Relaxed structures from a DFT study of C on Ga's site in GaSb (F-43m)

They can include metastable forms and reference structures, such as a clean host or a free molecule. Learned potentials proposed many of the starting structures, and made any amorphous part.

A periodic cell (CGa26Sb27, charge +1), relaxed in r2SCAN+rVV10:
54
Lattice="9.157 0 -9.157 0 9.157 -9.157 9.157 9.157 0" pbc="T T T"
Sb 10.495 10.504 -16.968
Sb 16.958 16.966 -16.964
Sb 13.738 13.736 -16.782
Ga 12.217 15.265 -15.256
Sb 10.682 7.633 -13.72
Sb 7.631 10.688 -13.716
Sb 13.735 10.694 -13.736
Sb 10.693 13.738 -13.733
Sb 16.781 13.738 -13.737
Sb 13.736 16.805 -13.736
Ga 9.156 9.153 -12.196
Ga 12.209 12.207 -12.204
Ga 15.256 15.264 -12.214
Sb 10.682 4.599 -10.682
Sb 7.625 7.631 -10.684
Sb 13.724 7.633 -10.688
Sb 4.597 10.688 -10.674
Sb 10.682 10.683 -10.684
Sb 7.635 13.727 -10.68
Sb 13.734 13.736 -10.686
Sb 16.974 10.502 -10.502
Sb 10.514 16.965 -10.508
Ga 9.157 6.118 -9.156
Ga 12.199 9.152 -9.162
Ga 9.159 12.197 -9.156
C 9.156 18.278 -9.159
Ga 6.156 3.006 -9.119
Ga 3.025 6.137 -9.124
Ga 6.117 9.154 -9.149
Sb 7.628 4.601 -7.631
Sb 4.591 7.635 -7.624
Sb 10.687 7.63 -7.63
Sb 7.634 10.684 -7.629
Sb 13.714 10.689 -7.638
Sb 10.68 13.726 -7.633
Ga 6.144 0.049 -6.146
Ga 9.114 3.016 -6.145
Ga 3.06 3.062 -6.099
Ga 0.027 6.139 -6.136
Ga 6.096 6.099 -6.094
Ga 3.011 9.129 -6.139
Ga 9.159 9.151 -6.115
Ga 6.109 12.207 -6.106
Sb 4.578 4.579 -4.572
Sb 7.631 7.631 -4.592
Sb 10.682 10.687 -4.597
Ga 3.057 6.101 -3.057
Ga 3.017 0.047 -3.01
Ga 0.041 3.012 -3.008
Ga 6.1 3.06 -3.05
Ga 9.134 6.137 -3.019
Ga 6.144 9.129 -3.018
Ga 3.001 3.008 -0.035
Ga 6.134 6.135 -0.028

A periodic cell (CGa26Sb27, charge -1), relaxed in r2SCAN+rVV10 with forces of up to 0.12 eV/Å left:
54
Lattice="9.157 0 -9.157 0 9.157 -9.157 9.157 9.157 0" pbc="T T T"
Ga 15.292 15.323 -18.257
Sb 10.455 10.51 -17.027
Sb 16.886 16.986 -16.885
Sb 13.697 13.711 -16.812
Ga 12.127 9.167 -15.347
Ga 15.24 12.221 -15.254
Ga 12.203 15.244 -15.266
Ga 18.245 15.314 -15.306
Ga 15.255 18.282 -15.277
Sb 10.654 7.64 -13.755
Sb 10.659 13.712 -13.77
Sb 7.597 10.695 -13.747
Sb 13.723 10.658 -13.748
Sb 16.793 13.715 -13.714
Sb 13.733 16.767 -13.737
Ga 12.205 6.14 -12.22
Ga 9.145 9.179 -12.223
Ga 12.219 12.221 -12.229
Ga 18.309 12.151 -12.152
Ga 15.263 15.246 -12.209
Ga 9.218 15.326 -12.172
Ga 12.197 18.281 -12.211
Ga 15.327 9.183 -12.139
Sb 10.679 4.602 -10.702
Sb 7.624 7.645 -10.693
Sb 13.737 7.645 -10.671
Sb 4.577 10.695 -10.72
Sb 10.677 10.704 -10.693
Sb 13.759 13.717 -10.675
Sb 7.637 13.794 -10.677
Sb 10.595 16.987 -10.573
Sb 16.996 10.533 -10.461
Ga 9.153 6.117 -9.161
Ga 6.097 9.177 -9.169
Ga 12.204 9.177 -9.157
Ga 9.148 12.23 -9.165
Ga 12.17 15.313 -9.221
C 9.135 18.243 -9.178
Ga 15.308 12.152 -9.149
Sb 4.566 7.64 -7.658
Sb 10.662 13.787 -7.651
Sb 7.612 4.603 -7.634
Sb 10.682 7.643 -7.629
Sb 7.623 10.703 -7.634
Sb 13.722 10.698 -7.611
Ga 9.132 2.99 -6.182
Ga 3.029 3.095 -6.119
Ga 6.098 6.141 -6.103
Ga 9.158 9.178 -6.103
Sb 4.573 4.605 -4.584
Sb 7.643 7.646 -4.569
Sb 10.698 10.698 -4.579
Ga 6.119 3.096 -3.046
Ga 2.982 2.99 -0.034

A periodic cell (CGa26Sb27, charge -3), relaxed in r2SCAN+rVV10 with forces of up to 0.17 eV/Å left:
54
Lattice="9.157 0 -9.157 0 9.157 -9.157 9.157 9.157 0" pbc="T T T"
Ga 12.175 12.093 -18.177
Sb 10.22 10.489 -17.261
Sb 16.895 16.839 -16.938
Sb 13.714 13.762 -16.796
Ga 11.98 9.272 -15.5
Ga 6.192 9.122 -15.296
Ga 9.286 12.106 -15.319
Ga 18.244 15.275 -15.276
Ga 15.23 12.246 -15.233
Ga 12.25 15.302 -15.227
Sb 10.647 7.664 -13.784
Sb 13.655 10.644 -13.814
Sb 10.681 13.761 -13.762
Sb 7.652 10.744 -13.739
Sb 16.814 13.689 -13.665
Sb 13.775 16.838 -13.698
Ga 6.119 6.099 -12.2
Ga 12.144 6.128 -12.216
Ga 9.148 9.178 -12.215
Ga 15.288 9.231 -12.171
Ga 12.239 12.247 -12.24
Ga 3.028 9.115 -12.108
Ga 18.281 12.092 -12.096
Sb 10.717 4.528 -10.658
Sb 7.664 7.623 -10.661
Sb 13.712 7.647 -10.703
Sb 4.592 10.743 -10.668
Sb 10.692 10.72 -10.693
Sb 13.807 13.695 -10.66
Sb 7.614 13.794 -10.708
Sb 10.538 16.845 -10.554
Sb 17.034 10.403 -10.415
C 8.988 17.846 -9.305
Ga 6.111 9.173 -9.172
Ga 15.357 12.1 -9.185
Ga 9.141 12.251 -9.172
Ga 12.197 15.272 -9.227
Ga 9.175 6.048 -9.139
Ga 15.25 6.149 -9.138
Ga 12.215 9.181 -9.146
Sb 4.536 7.665 -7.671
Sb 7.642 4.541 -7.599
Sb 10.682 7.641 -7.623
Sb 7.622 10.718 -7.621
Sb 13.755 10.694 -7.603
Sb 10.679 13.774 -7.634
Ga 6.092 6.136 -6.157
Ga 9.164 9.186 -6.088
Ga 12.192 12.226 -6.109
Sb 4.557 4.631 -4.595
Sb 7.609 7.652 -4.589
Sb 10.71 10.688 -4.54
Ga 6.092 3.082 -3.076
Ga 9.188 6.156 -3.062

A periodic cell (CGa26Sb27, charge -3, net moment 2 μB), relaxed in r2SCAN+rVV10 with forces of up to 0.25 eV/Å left:
54
Lattice="9.157 0 -9.157 0 9.157 -9.157 9.157 9.157 0" pbc="T T T"
Ga 15.284 15.298 -18.239
Sb 10.334 10.458 -17.136
Sb 16.889 16.954 -16.911
Sb 13.681 13.69 -16.823
Ga 12.082 9.241 -15.394
Ga 9.162 12.099 -15.345
Ga 12.221 15.231 -15.25
Ga 18.224 15.308 -15.312
Ga 15.266 18.27 -15.296
Ga 15.231 12.223 -15.241
Sb 10.658 7.649 -13.777
Sb 10.65 13.696 -13.781
Sb 13.735 10.633 -13.734
Sb 7.594 10.701 -13.74
Sb 16.814 13.706 -13.702
Sb 13.74 16.797 -13.742
Ga 12.187 6.152 -12.21
Ga 9.139 9.167 -12.228
Ga 12.233 12.225 -12.237
Ga 15.25 15.238 -12.225
Ga 9.235 15.306 -12.178
Ga 12.186 18.256 -12.199
Ga 15.385 9.241 -12.079
Sb 10.688 4.556 -10.707
Sb 7.632 7.618 -10.688
Sb 13.757 7.644 -10.672
Sb 4.579 10.7 -10.721
Sb 10.684 10.696 -10.697
Sb 13.767 13.716 -10.659
Sb 7.631 13.798 -10.684
Sb 10.559 16.966 -10.565
Sb 17.115 10.48 -10.346
Ga 9.151 6.062 -9.162
Ga 6.091 9.165 -9.178
Ga 12.206 9.157 -9.151
Ga 2.969 12.091 -9.151
Ga 15.305 12.098 -9.191
Ga 9.143 12.225 -9.169
Ga 12.153 15.311 -9.245
C 9.111 17.971 -9.187
Sb 4.542 7.648 -7.658
Sb 10.657 13.798 -7.653
Sb 7.604 4.556 -7.629
Sb 10.679 7.607 -7.631
Sb 7.618 10.693 -7.628
Sb 13.711 10.704 -7.61
Ga 3.025 3.1 -6.125
Ga 6.107 6.153 -6.126
Ga 9.162 9.158 -6.101
Sb 4.567 4.627 -4.592
Sb 10.709 10.695 -4.59
Sb 7.64 7.645 -4.549
Ga 6.102 3.097 -3.056
Ga 9.13 12.092 -2.999

A periodic cell (CGa26Sb27, charge -2, net moment 1 μB), relaxed in r2SCAN+rVV10 with forces of up to 0.17 eV/Å left:
54
Lattice="9.157 0 -9.157 0 9.157 -9.157 9.157 9.157 0" pbc="T T T"
Ga 12.141 12.127 -18.293
Ga 15.289 15.328 -18.245
Sb 10.419 10.473 -17.062
Sb 16.881 16.979 -16.895
Sb 13.695 13.721 -16.809
Ga 12.127 9.193 -15.351
Ga 9.182 12.128 -15.337
Ga 12.212 15.255 -15.257
Ga 18.241 15.331 -15.301
Ga 15.269 18.299 -15.279
Ga 15.239 12.239 -15.24
Sb 10.664 13.721 -13.769
Sb 10.666 7.651 -13.749
Sb 7.612 10.714 -13.742
Sb 13.732 10.659 -13.738
Sb 16.806 13.726 -13.701
Sb 13.737 16.791 -13.734
Ga 12.194 6.136 -12.204
Ga 9.151 9.186 -12.218
Ga 12.234 12.24 -12.227
Ga 9.228 15.333 -12.176
Ga 15.261 15.257 -12.212
Ga 12.196 18.296 -12.194
Ga 15.334 9.196 -12.13
Ga 18.29 12.134 -12.138
Sb 10.686 4.576 -10.685
Sb 7.633 7.646 -10.684
Sb 13.737 7.649 -10.67
Sb 4.58 10.719 -10.709
Sb 10.686 10.719 -10.69
Sb 13.774 13.73 -10.662
Sb 7.64 13.817 -10.674
Sb 10.587 16.979 -10.572
Sb 17.027 10.494 -10.429
Ga 9.157 6.098 -9.157
Ga 6.098 9.187 -9.167
Ga 15.323 12.137 -9.176
Ga 9.151 12.249 -9.161
Ga 12.174 15.327 -9.226
C 9.119 18.131 -9.189
Ga 12.211 9.186 -9.15
Sb 7.629 4.577 -7.627
Sb 4.572 7.649 -7.648
Sb 10.68 7.644 -7.629
Sb 7.622 10.718 -7.627
Sb 13.73 10.72 -7.61
Sb 10.666 13.813 -7.645
Ga 3.026 3.109 -6.119
Ga 6.113 6.135 -6.115
Ga 9.161 9.186 -6.098
Sb 4.574 4.622 -4.582
Sb 7.642 7.65 -4.569
Sb 10.698 10.714 -4.572
Ga 6.124 3.11 -3.044

A periodic cell (CGa26Sb27, net moment 1 μB), relaxed in r2SCAN+rVV10 with forces of up to 0.12 eV/Å left:
54
Lattice="9.157 0 -9.157 0 9.157 -9.157 9.157 9.157 0" pbc="T T T"
Ga 15.302 15.307 -18.294
Sb 10.487 10.51 -16.985
Sb 16.929 16.976 -16.917
Sb 13.725 13.725 -16.789
Ga 12.217 15.256 -15.253
Ga 18.301 15.304 -15.295
Ga 15.261 12.217 -15.249
Sb 10.679 7.633 -13.732
Sb 7.622 10.686 -13.724
Sb 13.738 10.677 -13.733
Sb 10.684 13.725 -13.743
Sb 16.797 13.728 -13.716
Sb 13.741 16.786 -13.729
Ga 6.11 6.1 -12.203
Ga 12.22 6.12 -12.206
Ga 3.031 9.159 -12.18
Ga 9.162 9.164 -12.202
Ga 12.224 12.217 -12.207
Ga 9.181 15.309 -12.164
Ga 15.322 9.159 -12.147
Sb 10.69 4.6 -10.681
Sb 7.634 7.638 -10.68
Sb 13.738 7.64 -10.671
Sb 4.593 10.687 -10.692
Sb 10.688 10.694 -10.681
Sb 13.756 13.728 -10.671
Sb 7.641 13.754 -10.672
Sb 16.991 10.52 -10.474
Sb 10.561 16.977 -10.534
Ga 3.022 6.146 -9.166
Ga 6.114 9.165 -9.15
Ga 12.208 9.164 -9.151
Ga 9.161 12.212 -9.152
C 9.154 18.27 -9.159
Ga 6.16 3.002 -9.124
Ga 9.163 6.116 -9.15
Sb 7.631 4.599 -7.623
Sb 4.585 7.634 -7.633
Sb 10.69 7.637 -7.622
Sb 7.633 10.694 -7.623
Sb 13.728 10.69 -7.616
Sb 10.68 13.752 -7.633
Ga 9.133 3.001 -6.151
Ga 3.002 9.148 -6.155
Ga 6.131 0.001 -6.128
Ga 3.051 3.073 -6.102
Ga 6.108 6.119 -6.091
Ga 9.163 9.165 -6.101
Sb 4.583 4.591 -4.572
Sb 7.643 7.639 -4.571
Sb 10.696 10.691 -4.579
Ga 0.028 3.004 -2.993
Ga 6.116 3.073 -3.043
Ga 3.005 2.998 -0.026

A periodic cell (CGa63Sb64, charge +1), relaxed in r2SCAN+rVV10:
128
Lattice="-12.2093 0 12.2093 0 12.2093 12.2093 -12.2093 12.2093 0" pbc="T T T"
C -0.001 -0.001 0.001
Ga -2.995 2.996 0.038
Ga -9.212 9.212 0.035
Ga -2.995 0.036 2.994
Ga -0.039 2.997 2.998
Ga -12.175 9.211 2.997
Ga -9.211 12.17 3
Ga -6.112 3.063 3.059
Ga -9.149 6.098 3.061
Ga -3.062 6.113 3.062
Ga -6.097 9.149 3.064
Sb -4.58 4.579 4.58
Sb -7.629 7.628 4.581
Sb -10.681 10.677 4.595
Sb -13.741 13.739 4.594
Ga -6.104 0.004 6.105
Ga -9.148 3.062 6.096
Ga -3.062 3.062 6.115
Ga -12.212 6.103 6.109
Ga -6.105 6.104 6.105
Ga 0.001 6.103 6.102
Ga -9.149 9.148 6.114
Ga -3.061 9.148 6.098
Ga -15.259 9.162 6.101
Ga -12.21 12.209 6.112
Ga -9.161 15.259 6.103
Sb -7.629 4.579 7.629
Sb -10.69 7.634 7.634
Sb -4.581 7.628 7.628
Sb -13.736 10.684 7.632
Sb -7.633 10.689 7.632
Sb -16.786 13.732 7.637
Sb -10.684 13.736 7.633
Sb -13.73 16.788 7.633
Ga -9.148 6.114 9.148
Ga -6.113 9.148 9.147
Ga -9.215 0.035 9.217
Ga -12.169 2.995 9.213
Ga -6.098 3.063 9.152
Ga -15.258 6.104 9.16
Ga -3.061 6.099 9.15
Ga -18.318 9.162 9.16
Ga -12.211 9.163 9.162
Ga -0.032 9.212 9.213
Ga -15.257 12.211 9.163
Ga -9.162 12.21 9.161
Ga -2.998 12.17 9.21
Ga -12.21 15.26 9.161
Ga -6.102 15.259 9.161
Ga -9.16 18.319 9.161
Sb -10.678 4.596 10.679
Sb -13.735 7.634 10.684
Sb -7.633 7.634 10.689
Sb -16.786 10.684 10.684
Sb -10.686 10.687 10.686
Sb -4.595 10.677 10.679
Sb -19.825 13.739 10.68
Sb -13.733 13.736 10.687
Sb -7.633 13.735 10.683
Sb -16.785 16.788 10.69
Sb -10.682 16.787 10.682
Sb -13.737 19.825 10.68
Ga -9.216 2.995 12.172
Ga -18.309 6.103 12.208
Ga -12.209 6.113 12.21
Ga -6.109 6.104 12.212
Ga -15.258 9.164 12.21
Ga -9.161 9.162 12.21
Ga -2.997 9.212 12.174
Ga -18.307 12.21 12.211
Ga -12.21 12.212 12.21
Ga -6.111 12.209 12.209
Ga -15.259 15.26 12.211
Ga -9.16 15.26 12.209
Ga -12.209 18.306 12.21
Sb -13.546 23.077 13.546
Sb -23.074 13.55 13.557
Sb -13.739 4.596 13.74
Sb -16.785 7.635 13.73
Sb -10.683 7.633 13.735
Sb -19.824 10.678 13.739
Sb -13.732 10.687 13.735
Sb -7.631 10.684 13.735
Sb -16.786 13.735 13.736
Sb -10.684 13.735 13.732
Sb -4.593 13.739 13.739
Sb -19.879 16.751 13.734
Sb -13.736 16.787 13.736
Sb -7.633 16.788 13.729
Sb -10.68 19.824 13.738
Sb -16.754 19.875 13.731
Ga -9.16 6.103 15.259
Ga -12.208 9.162 15.259
Ga -6.1 9.162 15.259
Ga -15.258 12.211 15.26
Ga -9.16 12.211 15.257
Ga -18.318 15.259 15.259
Ga -12.209 15.259 15.258
Ga -15.259 18.32 15.259
Sb -22.893 16.751 16.75
Sb -13.729 7.633 16.785
Sb -16.785 10.689 16.788
Sb -10.681 10.684 16.787
Sb -19.876 13.733 16.752
Sb -13.734 13.736 16.786
Sb -7.631 13.732 16.782
Sb -16.788 16.789 16.788
Sb -10.689 16.787 16.786
Sb -19.837 19.84 16.789
Sb -13.731 19.874 16.755
Sb -16.752 22.898 16.753
Ga -9.159 9.161 18.319
Ga -18.314 12.213 18.315
Ga -12.208 12.21 18.307
Ga -15.258 15.259 18.317
Ga -18.314 18.314 18.314
Sb -13.735 10.677 19.824
Sb -10.676 13.737 19.824
Sb -19.839 16.789 19.839
Sb -16.79 19.84 19.838
Sb -16.751 13.734 19.876
Sb -13.734 16.75 19.879
Sb -22.895 19.873 19.872
Sb -19.873 22.898 19.874
Sb -16.748 16.751 22.892
Sb -19.871 19.873 22.897
Sb -13.555 13.55 23.071
Sb -23.081 23.077 23.083

A periodic cell (CGa63Sb64, charge -1), relaxed in r2SCAN+rVV10 with forces of up to 0.16 eV/Å left:
128
Lattice="-12.2093 0 12.2093 0 12.2093 12.2093 -12.2093 12.2093 0" pbc="T T T"
Ga -12.205 15.19 2.982
Sb -4.582 4.582 4.577
Sb -7.635 7.637 4.574
Sb -10.694 10.68 4.561
Sb -13.745 13.726 4.565
Ga -3.052 3.051 6.1
Ga -6.106 6.114 6.103
Ga -9.168 9.165 6.095
Ga -12.213 12.207 6.094
Ga -9.156 15.245 6.088
Sb -7.632 4.583 7.626
Sb -10.689 7.628 7.617
Sb -4.579 7.639 7.63
Sb -13.741 10.677 7.621
Sb -7.634 10.682 7.625
Sb -16.793 13.728 7.622
Sb -10.688 13.731 7.628
Sb -13.738 16.793 7.631
Ga -12.216 9.149 9.15
Ga -6.107 3.051 9.154
Ga -9.162 6.109 9.152
Ga -3.044 6.124 9.163
Ga -6.105 9.166 9.162
Ga -15.267 12.203 9.151
Ga -9.16 12.207 9.155
Ga -2.986 12.211 9.226
Ga -6.093 15.245 9.153
Ga -12.211 15.262 9.156
Sb -10.68 4.571 10.674
Sb -13.738 7.619 10.68
Sb -7.627 7.626 10.681
Sb -16.797 10.677 10.677
Sb -10.687 10.674 10.678
Sb -4.569 10.678 10.689
Sb -19.85 13.728 10.671
Sb -13.738 13.73 10.679
Sb -7.632 13.731 10.684
Sb -16.785 16.792 10.678
Sb -10.683 16.79 10.681
Sb -13.727 19.861 10.691
C -12.215 0.011 12.208
Ga -12.211 6.09 12.207
Ga -15.268 9.15 12.202
Ga -9.157 9.151 12.208
Ga -18.323 12.208 12.206
Ga -12.212 12.202 12.207
Ga -6.098 12.208 12.21
Ga -21.436 15.19 12.211
Ga -2.988 15.189 12.203
Ga -15.262 15.261 12.207
Ga -9.16 15.26 12.208
Ga -18.32 18.303 12.22
Ga -12.21 18.319 12.209
Ga -15.206 21.425 12.239
Sb -23.063 13.565 13.564
Sb -13.586 23.053 13.583
Sb -13.742 4.57 13.737
Sb -16.798 7.628 13.73
Sb -10.686 7.623 13.732
Sb -19.855 10.68 13.723
Sb -13.739 10.674 13.732
Sb -7.627 10.677 13.735
Sb -16.789 13.732 13.731
Sb -10.686 13.731 13.735
Sb -4.572 13.73 13.744
Sb -19.869 16.741 13.718
Sb -13.738 16.79 13.735
Sb -7.637 16.793 13.735
Sb -16.764 19.85 13.724
Sb -10.693 19.862 13.725
Ga -21.439 12.213 15.188
Ga -9.169 18.332 15.25
Ga -12.244 21.425 15.201
Ga -15.218 24.381 15.212
Ga -15.265 6.109 15.258
Ga -18.321 9.165 15.252
Ga -12.209 9.152 15.263
Ga -15.261 12.208 15.259
Ga -9.157 12.204 15.262
Ga -18.331 15.246 15.262
Ga -12.212 15.262 15.261
Ga -6.109 15.261 15.26
Ga -21.375 18.281 15.251
Ga -15.273 18.309 15.268
Ga -18.312 21.346 15.259
Sb -13.736 7.628 16.792
Sb -16.789 10.682 16.785
Sb -10.682 10.678 16.793
Sb -19.873 13.708 16.754
Sb -13.735 13.732 16.788
Sb -7.63 13.73 16.791
Sb -22.907 16.741 16.758
Sb -16.792 16.766 16.787
Sb -10.685 16.795 16.782
Sb -19.848 19.816 16.779
Sb -13.732 19.851 16.757
Sb -16.768 22.877 16.766
Ga -15.256 9.166 18.317
Ga -18.316 12.215 18.312
Ga -12.208 12.209 18.322
Ga -15.267 15.246 18.327
Ga -9.163 15.262 18.312
Ga -24.405 18.304 18.307
Ga -18.315 18.298 18.312
Ga -12.23 18.304 18.315
Ga -21.367 21.346 18.317
Ga -15.265 21.343 18.309
Ga -18.316 24.388 18.31
Sb -10.675 13.729 19.848
Sb -19.839 16.767 19.836
Sb -16.783 19.814 19.845
Sb -13.728 10.68 19.852
Sb -16.759 13.708 19.87
Sb -13.724 16.741 19.865
Sb -22.902 19.851 19.866
Sb -19.86 22.879 19.859
Ga -12.217 15.189 21.432
Ga -21.359 18.309 21.356
Ga -15.258 18.278 21.371
Ga -18.32 21.343 21.364
Ga -24.388 21.427 21.425
Ga -21.415 24.381 21.411
Sb -16.763 16.74 22.905
Sb -19.869 19.851 22.899
Sb -23.045 23.056 23.045
Sb -13.57 13.564 23.059
Ga -18.313 18.302 24.402
Ga -21.427 21.425 24.386

A periodic cell (CGa63Sb64, net moment 1 μB), relaxed in r2SCAN+rVV10 with forces of up to 0.11 eV/Å left:
128
Lattice="-12.2093 0 12.2093 0 12.2093 12.2093 -12.2093 12.2093 0" pbc="T T T"
Ga -2.992 2.988 0.015
Ga -9.214 9.214 0.001
Ga -0.013 2.988 2.991
Ga -12.208 9.213 2.996
Ga -9.216 12.196 2.993
Ga -6.111 3.057 3.056
Ga -9.16 6.109 3.05
Ga -3.058 6.11 3.056
Ga -6.105 9.155 3.053
Sb -4.581 4.58 4.579
Sb -7.631 7.63 4.578
Sb -10.686 10.68 4.578
Sb -13.742 13.732 4.579
Ga -9.156 3.056 6.1
Ga -3.056 3.055 6.107
Ga -6.106 6.106 6.104
Ga -9.159 9.155 6.103
Ga -3.055 9.156 6.103
Ga -12.212 12.207 6.103
Ga -9.158 15.252 6.098
Sb -7.63 4.58 7.628
Sb -10.689 7.629 7.624
Sb -4.58 7.631 7.629
Sb -13.739 10.679 7.628
Sb -7.633 10.684 7.628
Sb -16.791 13.728 7.625
Sb -10.686 13.73 7.63
Sb -13.734 16.788 7.634
Ga -12.198 2.989 9.217
Ga -6.102 3.055 9.152
Ga -9.155 6.11 9.15
Ga -3.052 6.11 9.157
Ga -12.213 9.154 9.155
Ga -6.109 9.155 9.154
Ga -0.003 9.215 9.212
Ga -15.264 12.206 9.155
Ga -9.161 12.207 9.158
Ga -2.995 12.195 9.216
Ga -12.21 15.257 9.159
Ga -6.099 15.251 9.158
Sb -10.68 4.581 10.676
Sb -13.736 7.626 10.682
Sb -7.629 7.629 10.685
Sb -16.791 10.679 10.68
Sb -10.686 10.679 10.682
Sb -4.582 10.678 10.682
Sb -19.839 13.733 10.676
Sb -13.736 13.729 10.681
Sb -7.633 13.73 10.685
Sb -16.784 16.788 10.683
Sb -10.684 16.786 10.682
Sb -13.732 19.844 10.685
C -12.213 0.011 12.208
Ga -9.22 2.988 12.194
Ga -12.211 6.1 12.208
Ga -15.264 9.154 12.206
Ga -9.159 9.155 12.209
Ga -2.998 9.214 12.206
Ga -18.316 12.207 12.206
Ga -12.211 12.205 12.208
Ga -6.104 12.208 12.21
Ga -15.26 15.257 12.208
Ga -9.161 15.258 12.208
Ga -18.317 18.308 12.215
Ga -12.21 18.313 12.209
Ga -6.104 18.307 12.201
Sb -23.062 13.557 13.565
Sb -13.564 23.059 13.564
Sb -13.74 4.58 13.74
Sb -16.793 7.629 13.73
Sb -10.685 7.627 13.733
Sb -19.839 10.68 13.732
Sb -13.736 10.678 13.732
Sb -7.63 10.68 13.735
Sb -16.788 13.731 13.732
Sb -10.686 13.731 13.733
Sb -4.582 13.734 13.742
Sb -19.87 16.747 13.727
Sb -13.736 16.786 13.734
Sb -7.636 16.788 13.732
Sb -10.686 19.843 13.731
Sb -16.759 19.861 13.728
Ga -2.999 12.207 15.206
Ga -12.209 9.155 15.26
Ga -15.26 12.207 15.259
Ga -9.159 12.206 15.261
Ga -18.322 15.252 15.26
Ga -12.211 15.258 15.259
Ga -21.372 18.296 15.255
Ga -15.266 18.312 15.263
Ga -18.313 21.356 15.258
Sb -13.733 7.63 16.79
Sb -16.789 10.684 16.786
Sb -10.683 10.68 16.789
Sb -19.871 13.722 16.756
Sb -13.734 13.731 16.786
Sb -7.631 13.729 16.789
Sb -22.898 16.747 16.757
Sb -16.79 16.778 16.788
Sb -10.687 16.789 16.783
Sb -19.843 19.827 16.784
Sb -13.732 19.861 16.756
Sb -16.759 22.884 16.757
Ga -18.315 12.213 18.314
Ga -12.208 12.208 18.315
Ga -15.263 15.251 18.32
Ga -24.412 18.308 18.311
Ga -18.314 18.306 18.314
Ga -12.22 18.307 18.315
Ga -21.37 21.356 18.317
Ga -15.262 21.355 18.31
Ga -18.316 24.399 18.312
Sb -13.735 10.68 19.838
Sb -10.678 13.734 19.838
Sb -19.838 16.779 19.838
Sb -16.786 19.827 19.842
Sb -16.758 13.723 19.87
Sb -13.731 16.747 19.869
Sb -22.899 19.861 19.87
Sb -19.87 22.885 19.868
Ga -9.213 12.208 21.42
Ga -21.364 18.312 21.364
Ga -15.259 18.295 21.371
Ga -18.319 21.355 21.367
Sb -16.758 16.746 22.899
Sb -19.871 19.862 22.898
Sb -13.567 13.558 23.061
Sb -23.066 23.061 23.064

A periodic cell (CGa26Sb27, charge +1), relaxed in HSE06:
54
Lattice="9.157 0 -9.157 0 9.157 -9.157 9.157 9.157 0" pbc="T T T"
Sb 10.491 10.497 -16.978
Sb 16.961 16.975 -16.964
Sb 13.741 13.74 -16.792
Ga 15.261 12.211 -15.26
Ga 12.219 15.258 -15.253
Sb 10.684 7.635 -13.722
Sb 7.636 10.689 -13.717
Sb 13.737 10.683 -13.734
Sb 10.681 13.741 -13.728
Sb 16.791 13.739 -13.741
Sb 13.736 16.806 -13.736
Ga 9.158 9.154 -12.196
Ga 12.213 12.211 -12.209
Ga 15.254 15.258 -12.217
Sb 10.679 4.598 -10.678
Sb 7.623 7.628 -10.688
Sb 13.723 7.634 -10.686
Sb 4.595 10.686 -10.671
Sb 10.686 10.689 -10.688
Sb 7.634 13.722 -10.683
Sb 13.731 13.739 -10.678
Sb 16.975 10.5 -10.495
Sb 10.513 16.975 -10.504
Ga 9.156 6.12 -9.155
Ga 12.197 9.153 -9.161
Ga 9.159 12.196 -9.155
C 9.153 18.278 -9.161
Ga 6.155 3.008 -9.119
Ga 3.019 6.14 -9.121
Ga 6.119 9.153 -9.149
Sb 7.633 4.597 -7.632
Sb 4.59 7.637 -7.625
Sb 10.691 7.627 -7.625
Sb 7.629 10.689 -7.625
Sb 13.718 10.686 -7.639
Sb 10.682 13.723 -7.629
Ga 6.144 0.049 -6.143
Ga 9.121 3.011 -6.149
Ga 3.059 3.055 -6.1
Ga 0.03 6.143 -6.14
Ga 6.1 6.1 -6.098
Ga 3.009 9.13 -6.143
Ga 9.157 9.152 -6.116
Sb 4.578 4.58 -4.578
Sb 7.631 7.633 -4.591
Sb 10.677 10.687 -4.596
Ga 6.098 3.055 -3.053
Ga 3.056 6.099 -3.055
Ga 3.016 0.048 -3.011
Ga 0.038 3.01 -3.005
Ga 9.13 6.142 -3.014
Ga 6.147 9.128 -3.013
Ga 3.002 3.007 -0.033
Ga 6.141 6.14 -0.032

A periodic cell (CGa26Sb27, net moment 1 μB), relaxed in HSE06:
54
Lattice="9.157 0 -9.157 0 9.157 -9.157 9.157 9.157 0" pbc="T T T"
Ga 15.302 15.307 -18.294
Sb 10.487 10.51 -16.985
Sb 16.929 16.976 -16.917
Sb 13.725 13.725 -16.789
Ga 12.217 15.256 -15.253
Ga 18.301 15.304 -15.295
Ga 15.261 12.217 -15.249
Sb 10.679 7.633 -13.732
Sb 7.622 10.686 -13.724
Sb 13.738 10.677 -13.733
Sb 10.684 13.725 -13.743
Sb 16.797 13.728 -13.716
Sb 13.741 16.786 -13.729
Ga 6.11 6.1 -12.203
Ga 12.22 6.12 -12.206
Ga 3.031 9.159 -12.18
Ga 9.162 9.164 -12.202
Ga 12.224 12.217 -12.207
Ga 9.181 15.309 -12.164
Ga 15.322 9.159 -12.147
Sb 10.69 4.6 -10.681
Sb 7.634 7.638 -10.68
Sb 13.738 7.64 -10.671
Sb 4.593 10.687 -10.692
Sb 10.688 10.694 -10.681
Sb 13.756 13.728 -10.671
Sb 7.641 13.754 -10.672
Sb 16.991 10.52 -10.474
Sb 10.561 16.977 -10.534
Ga 3.022 6.146 -9.166
Ga 6.114 9.165 -9.15
Ga 12.208 9.164 -9.151
Ga 9.161 12.212 -9.152
C 9.154 18.27 -9.159
Ga 6.16 3.002 -9.124
Ga 9.163 6.116 -9.15
Sb 7.631 4.599 -7.623
Sb 4.585 7.634 -7.633
Sb 10.69 7.637 -7.622
Sb 7.633 10.694 -7.623
Sb 13.728 10.69 -7.616
Sb 10.68 13.752 -7.633
Ga 9.133 3.001 -6.151
Ga 3.002 9.148 -6.155
Ga 6.131 0.001 -6.128
Ga 3.051 3.073 -6.102
Ga 6.108 6.119 -6.091
Ga 9.163 9.165 -6.101
Sb 4.583 4.591 -4.572
Sb 7.643 7.639 -4.571
Sb 10.696 10.691 -4.579
Ga 0.028 3.004 -2.993
Ga 6.116 3.073 -3.043
Ga 3.005 2.998 -0.026
